Magnetic moments of Li2FeRh2C2 (Pbam)

The starting structure is that of Li2Rh3B2 (Pbam), with the Rh on one of its sites replaced by Fe, and B replaced by C.

Method
VASP relaxed the atoms and the lattice in PBE, with PBE PAW potentials (Li_sv, C, Fe_pv, Rh_pv), a 520 eV cutoff, Gaussian smearing of 0.1 eV and 5×3×10 k-points along the computed cell's own vectors. The spins are collinear and spin–orbit coupling is left out, so no moment has an orbital part. An atom's moment is the part within a sphere round it, so the atoms' moments needn't add up to the cell's.

Computing times, on virtual CPUs of a shared Intel Xeon server
Method | k-points | Work | Runs | Total CPU time
PBE (VASP) | 5×3×10 | 1 cell of 14 atoms, relaxed | 6 | 10 h
A total includes any relaxation, mostly from another method's geometry, and further runs for band edges, spin states, other properties or references, whose cells and meshes can differ.

The PBE formation energy is against the pure elements, each relaxed by the same method, and has no fitted corrections. In a test on known compounds, such values lay typically 0.05 eV per atom from measured enthalpies, and over 0.18 in one case of ten.

Structure
The crystal is orthorhombic, Pbam (No. 55), with a = 5.956 Å, b = 8.681 Å, c = 2.692 Å. These and the sites are of the conventional cell, and the computed one has 14 atoms.

Element | Site | Position | Spin moment in PBE (μB)
Li | 4h | 0.3343, 0.0657, 1/2 | 0.00
C | 4h | 0.4514, 0.3351, 1/2 | 0.00
Fe | 2a | 0, 0, 0 | 0.00
Rh | 4g | 0.1755, 0.2872, 0 | 0.00

Results
Property | Method and value
Net spin moment of the 14-atom cell | PBE gives 0.00 μB
Formation energy | PBE gives 0.066 eV/atom
Volume | PBE gives 9.94 Å³ per atom

In PBE the state given has no atom with a moment of 0.1 μB or more, and no gap or one of under 0.1 eV. Its spins started with sizes of 3 μB on Fe. The crystal was first relaxed from a start with parallel spins, and two other patterns of signs were then tried at that geometry. Both ended with much the same moments as the first. An order that wasn't tried may lie lower. The relaxation kept the symmetry of the atoms and their starting spins. Any distortions of under 0.02 Å were then averaged out.

As the formation energy is positive, the crystal is unstable against its elements in this method.